Computed properties of LiAgAl2Se4 (I-42m)

The starting structure is a calculated one from the Alexandria database (agm004851940).

We optimised the atoms and lattice with plane-wave r2SCAN in our DFT code, keeping the symmetry. We then ran the hybrid HSE06 (VASP) on the result. For comparison we relaxed it with PBEsol (our DFT code).

Computing times, on virtual CPUs of a shared AMD EPYC server
Method | k-points | One run
r2SCAN (our DFT code) | 5×5×5 | 53 s on 1 CPU
PBEsol (our DFT code) | 5×5×5 | 29 s on 1 CPU
SCAN (GPAW) | 5×5×5 | not given
mTASK (VASP) | 5×5×5 | not given
HSE06 (VASP) | 3×3×3 | not given
DD-RSH-CAM (VASP) | 3×3×3 | not given
One run is the wall time to compute the 8-atom cell from scratch, at fixed geometry with those k-points, plus any analysis of its bands, orbitals and charges, which differs between methods. One run of DD-RSH-CAM (VASP) leaves out the run for its permittivity.

Band gap (eV): r2SCAN gives 2.08, HSE06 gives 2.57, PBEsol gives 1.50
Formation energy (eV/atom): r2SCAN gives −0.978, PBEsol gives −0.795
Volume per atom (Å³): r2SCAN gives 23.71, PBEsol gives 23.26
Mean static permittivity: r2SCAN gives 7.6, PBEsol gives 8.4
Bulk modulus (GPa): PBEsol gives 50
Harmonic-mean electron mass (m_e): r2SCAN gives 0.224, PBEsol gives 0.192

In r2SCAN the valence edge is mainly Se p; the conduction edge is mainly Al s and Se s. mTASK in the program VASP disagrees on the band gap, giving 3.64 eV.

A sample of this composition has been made, with a cell that fits I-42d (Jomaa, 2023).

At 0 K, r2SCAN finds no imaginary vibration at the zone centre.

The crystal is tetragonal (I-42m). Its primitive cell in extended XYZ format, in Å:
8
Lattice="-3.9178 0 3.9178 -3.9178 0 -3.9178 0 -6.1787 3.9178" pbc="T T T"
Li 0 0 0
Al -1.959 -3.089 1.959
Al -5.877 -3.089 1.959
Se -3.918 -4.493 1.885
Se -1.885 -1.685 0
Se -3.918 -4.493 5.951
Se -5.951 -1.685 0
Ag -3.918 0 0

Li has 4 Se at 2.53 Å; Al has 4 Se at 2.41 Å; Ag has 4 Se at 2.64 Å.